Relaxed structures: TiTaMo6

Hydrostatic pressure was applied to TiTaMo6. The atoms and the lattice relaxed at each pressure.

TiTaMo6 (P4/mmm), relaxed in rSCAN (VASP):
{"group": "P4/mmm", "cell": {"a": 4.476, "c": 6.331}, "sites": [["Mo", "1c", 0.5, 0.5, 0], ["Mo", "1d", 0.5, 0.5, 0.5], ["Mo", "4i", 0, 0.5, 0.2515], ["Ta", "1a", 0, 0, 0], ["Ti", "1b", 0, 0, 0.5]]}

TiTaMo6 (P4/mmm), at 1.5 GPa, relaxed in PBE (VASP):
{"group": "P4/mmm", "cell": {"a": 4.484, "c": 6.343}, "sites": [["Mo", "1c", 0.5, 0.5, 0], ["Mo", "1d", 0.5, 0.5, 0.5], ["Mo", "4i", 0, 0.5, 0.2518], ["Ta", "1a", 0, 0, 0], ["Ti", "1b", 0, 0, 0.5]]}

TiTaMo6 (P4/mmm), at 1.5 GPa, relaxed in rSCAN (VASP):
{"group": "P4/mmm", "cell": {"a": 4.467, "c": 6.317}, "sites": [["Mo", "1c", 0.5, 0.5, 0], ["Mo", "1d", 0.5, 0.5, 0.5], ["Mo", "4i", 0, 0.5, 0.2516], ["Ta", "1a", 0, 0, 0], ["Ti", "1b", 0, 0, 0.5]]}

TiTaMo6 (P4/mmm), at 3 GPa, relaxed in PBE (VASP):
{"group": "P4/mmm", "cell": {"a": 4.474, "c": 6.329}, "sites": [["Mo", "1c", 0.5, 0.5, 0], ["Mo", "1d", 0.5, 0.5, 0.5], ["Mo", "4i", 0, 0.5, 0.2519], ["Ta", "1a", 0, 0, 0], ["Ti", "1b", 0, 0, 0.5]]}

TiTaMo6 (P4/mmm), at 3 GPa, relaxed in rSCAN (VASP):
{"group": "P4/mmm", "cell": {"a": 4.459, "c": 6.304}, "sites": [["Mo", "1c", 0.5, 0.5, 0], ["Mo", "1d", 0.5, 0.5, 0.5], ["Mo", "4i", 0, 0.5, 0.2517], ["Ta", "1a", 0, 0, 0], ["Ti", "1b", 0, 0, 0.5]]}

TiTaMo6 (P4/mmm), at 6 GPa, relaxed in PBE (VASP):
{"group": "P4/mmm", "cell": {"a": 4.456, "c": 6.304}, "sites": [["Mo", "1c", 0.5, 0.5, 0], ["Mo", "1d", 0.5, 0.5, 0.5], ["Mo", "4i", 0, 0.5, 0.2521], ["Ta", "1a", 0, 0, 0], ["Ti", "1b", 0, 0, 0.5]]}

TiTaMo6 (P4/mmm), at 6 GPa, relaxed in rSCAN (VASP):
{"group": "P4/mmm", "cell": {"a": 4.442, "c": 6.279}, "sites": [["Mo", "1c", 0.5, 0.5, 0], ["Mo", "1d", 0.5, 0.5, 0.5], ["Mo", "4i", 0, 0.5, 0.2518], ["Ta", "1a", 0, 0, 0], ["Ti", "1b", 0, 0, 0.5]]}
